Cubic MgZrIrTl from first principles

This crystal was modelled from MgZrIrIn (F-43m) by replacing In by Tl.

The geometry is from r2SCAN (VASP, 450 eV cutoff) under symmetry constraints. Values from the hybrid HSE06 (VASP) follow a separate relaxation.

Computing times, on virtual CPUs of a shared Intel Xeon server
Method | k-points | One run
r2SCAN (VASP) | 8×8×8 | not given
TM (VASP) | 8×8×8 | not given
SCAN (GPAW) | 8×8×8 | 94 s on 2 CPUs
HSE06 (VASP) | 4×4×4 | not given
CAM-B3LYP (VASP) | 4×4×4 | not given
One run is the wall time to compute the 4-atom cell from scratch, at fixed geometry with those k-points, plus any analysis of its bands, orbitals and charges, which differs between methods. Semilocal runs correct the energies, forces and stresses of HSE06 (VASP) and CAM-B3LYP (VASP) for a coarse k-mesh, and a single run's time leaves them out.

Spin-orbit coupling is left out of the gap, though the crystal holds Ir and Tl. A mobility here is the drift mobility that phonons alone allow, with no impurities, defects or alloy disorder; a Hall mobility can be 0.6 to 2 times that. It is from the Boltzmann equation at the r2SCAN geometry, with bands fitted to a separate HSE06 run and spin–orbit coupling added. The phonons and couplings are PBEsol's, as the program for them takes no meta-GGA. The phonons are adjusted to match the speeds of sound and zone-centre vibrations of r2SCAN (VASP), and PBEsol's permittivity is lowered by a rule tuned to measured ones. In tests with r2SCAN the mobility was 0.7 to 1.2 times the highest measured one for the purest crystals (Si, Ge, GaAs and InP). Across 33 crystals this ratio was typically 1.3, as it was with PBEsol, and between 0.8 and 5 in four cases out of five. A change of under about 10% can be numerical. The HSE06 k-mesh is coarse, which can put its gap about 0.05 eV off.

Cubic, F-43m (No. 216), with a = 6.640 Å
Mg 4a (0, 0, 0)
Zr 4c (1/4, 1/4, 1/4)
Tl 4d (1/4, 1/4, 3/4)
Ir 4b (0, 0, 1/2)

Property | Method and value
Band gap (eV) | r2SCAN gives 0.79, HSE06 gives 1.02
Formation energy (eV/atom) | r2SCAN gives −0.335, HSE06 gives −0.403
Volume per atom (Å³) | r2SCAN gives 18.29, HSE06 gives 18.13
Electron mobility at 300 K (mean over directions), in cm²/(V s) | r2SCAN gives 40.9

In r2SCAN the gap is indirect; the valence edge is mainly Ir d and Zr d; the conduction edge is mainly Ir d. CAM-B3LYP typically makes a semiconductor's gap 2.5 eV too wide. The hybrid CAM-B3LYP in the program VASP disagrees on the band gap, giving 3.16 eV. Local-orbital BLYP in the program SIESTA disagrees on the band gap, giving 0.46 eV.

At 0 K, r2SCAN finds no imaginary vibration at the zone centre.